Relaxed structures: La2Ir4GaAs3

One point defect at a time was put into La2Ir4GaAs3: As vacancy (5-fold site); La vacancy. The perfect cell has 30 atoms. Its lattice was held, and the atoms relaxed.

A neutral As vacancy (5-fold site) in La2Ir4GaAs3 (P-4m2), 30-atom cell, relaxed in r2SCAN:
29
Lattice="-4.2432 -4.2432 0 -8.4864 4.2432 0 0 0 -10.3166" pbc="T T T"
Ir -6.365 -2.122 -10.281
Ir -4.243 0 -10.285
Ir -8.479 0.091 -10.313
Ir -10.512 2.13 -10.295
Ir -6.461 2.113 -10.295
Ir -8.494 4.152 -10.313
As -10.608 0 -9.011
As -6.368 0.01 -8.946
As -2.118 -0.01 -8.946
La -8.484 -2.107 -7.774
La -4.245 -2.136 -7.774
La -8.486 2.122 -7.661
Ir -10.608 0 -6.552
Ir -6.366 -0.017 -6.493
Ir -2.121 0.017 -6.493
As -4.235 -4.161 -5.162
Ga -2.222 -2.129 -5.189
As -8.495 -0.082 -5.162
Ga -6.264 2.129 -5.189
Ga -6.365 -2.122 -5.109
As -4.243 0 -5.13
Ir -8.486 2.122 -4.125
Ir -4.257 -2.106 -3.723
Ir -4.229 2.106 -3.723
La -2.027 -0.098 -2.592
La -10.608 0 -2.593
La -6.459 0.098 -2.592
As -8.522 -2.094 -1.288
As -4.207 -2.149 -1.288

A neutral As vacancy (5-fold site) in La2Ir4GaAs3 (P-4m2), 30-atom cell, relaxed in PBEsol:
29
Lattice="-4.2044 -4.2044 0 -8.4089 4.2044 0 0 0 -10.2945" pbc="T T T"
Ir -6.307 -2.102 -10.269
Ir -4.204 0 -10.27
Ir -10.39 2.109 -10.288
Ir -6.428 2.095 -10.288
As -10.511 0 -8.983
As -6.309 0.006 -8.924
As -2.1 -0.006 -8.924
La -8.417 -2.084 -7.768
La -4.196 -2.121 -7.768
La -8.409 2.102 -7.644
Ir -10.511 0 -6.543
Ir -6.315 -0.016 -6.493
Ir -2.094 0.016 -6.493
Ga -2.177 -2.106 -5.174
Ga -6.232 2.106 -5.174
As -4.195 -4.14 -5.144
Ga -6.307 -2.102 -5.103
As -8.418 -0.065 -5.144
As -4.204 0 -5.13
Ir -8.409 2.102 -4.024
Ir -4.209 -2.088 -3.711
Ir -4.199 2.088 -3.711
La -2.027 -0.077 -2.583
La -10.511 0 -2.586
La -6.382 0.077 -2.583
As -8.453 -2.067 -1.284
As -4.161 -2.138 -1.284
Ir -8.404 0.115 -0.011
Ir -8.414 4.09 -0.011

A neutral La vacancy in La2Ir4GaAs3 (P-4m2), 30-atom cell, relaxed in r2SCAN:
29
Lattice="-4.2432 -4.2432 0 -8.4864 4.2432 0 0 0 -10.3166" pbc="T T T"
Ir -6.365 -2.122 -10.313
Ir -2.138 -2.127 -10.305
Ir -4.243 0 -10.308
Ir -6.348 2.127 -10.305
As -10.608 0 -8.908
As -6.397 0.02 -8.91
As -2.089 -0.02 -8.91
La -4.233 -2.127 -7.668
La -4.254 2.127 -7.668
Ir -10.608 0 -6.489
Ir -6.363 -0.004 -6.478
Ir -2.124 0.004 -6.478
As -8.491 0.046 -5.198
As -4.243 0 -5.153
Ga -10.514 2.112 -5.206
Ga -6.458 2.131 -5.206
As -8.481 4.197 -5.198
Ga -6.365 -2.122 -5.15
Ir -8.515 -2.105 -3.857
Ir -4.214 -2.138 -3.857
Ir -8.486 2.122 -3.74
La -10.608 0 -2.65
La -6.365 -0.009 -2.645
La -2.121 0.009 -2.645
As -4.237 -2.122 -1.39
As -4.25 2.122 -1.39
As -8.486 2.122 -1.332
Ir -4.23 -4.222 0
Ir -8.5 -0.021 0

A neutral La vacancy in La2Ir4GaAs3 (P-4m2), 30-atom cell, relaxed in PBEsol:
29
Lattice="-4.2044 -4.2044 0 -8.4089 4.2044 0 0 0 -10.2945" pbc="T T T"
Ir -6.307 -2.102 -10.287
Ir -2.116 -2.108 -10.288
Ir -4.204 0 -10.281
Ir -6.293 2.108 -10.288
As -10.511 0 -8.886
As -6.339 0.021 -8.891
As -2.07 -0.021 -8.891
La -4.197 -2.102 -7.657
La -4.211 2.102 -7.657
Ir -10.511 0 -6.484
Ir -6.307 -0.007 -6.474
Ir -2.102 0.007 -6.474
As -8.414 0.04 -5.182
Ga -10.432 2.095 -5.191
Ga -6.386 2.109 -5.191
As -8.404 4.165 -5.182
Ga -6.307 -2.102 -5.134
As -4.204 0 -5.142
Ir -4.175 -2.117 -3.834
Ir -4.234 2.117 -3.834
Ir -8.409 2.102 -3.733
La -10.511 0 -2.644
La -6.307 -0.011 -2.633
La -2.102 0.011 -2.633
As -4.2 -2.099 -1.39
As -4.209 2.099 -1.39
As -8.409 2.102 -1.338
Ir -4.191 -4.186 -0.004
Ir -8.422 -0.019 -0.004
